Computed properties of WAlN2 (I4mm)

WAlN2 was derived from WMoN2 (Cm; itself made from MoN by substitution) by replacing Mo by Al.

How was it computed?
We optimised the atoms and lattice with plane-wave PBE+D3(BJ) in VASP, keeping the symmetry.

Computing times, on virtual CPUs of a shared server
Method | k-points | One run
PBE+D3(BJ) (VASP) | 12×12×12 | 49 s on 1 CPU
TPSS (VASP) | 12×12×12 | 4 min on 1 CPU
One run is the wall time to compute the 4-atom cell from scratch, at fixed geometry with those k-points, plus any analysis of its bands, orbitals and charges, which differs between methods.

A machine-learned potential finds that this structure, once disturbed, distorts and gains at least 343 meV per atom. The density of states is a broadened average over interpolated bands, and can be 20% or more from the value at the Fermi level itself. In a related crystal, the density of states at E_F still moved on a denser k-mesh. The Fermi velocity is from interpolated bands, which at times puts it 10 to 20% too low.

Where are the atoms?
The crystal is tetragonal (I4mm). Its primitive cell in extended XYZ format, in Å:
4
Lattice="2.0141 -2.0166 -0.1002 2.0141 2.0166 -0.1002 -1.7461 0 5.4894" pbc="T T T"
N 1.057 0 0.951
N 1.228 0 4.39
Al -0.803 0 4.158
W 3.082 0 1.079

What does the calculation predict?
Property | PBE+D3(BJ)
Formation energy (eV/atom) | −0.328
Volume per atom (Å³) | 10.97
Density of states at E_F (states/eV per atom) | 0.21
Mean Fermi velocity (10⁵ m/s) | 6.7

It has no band gap in PBE+D3(BJ), and the states at the Fermi level are mainly W d and N p.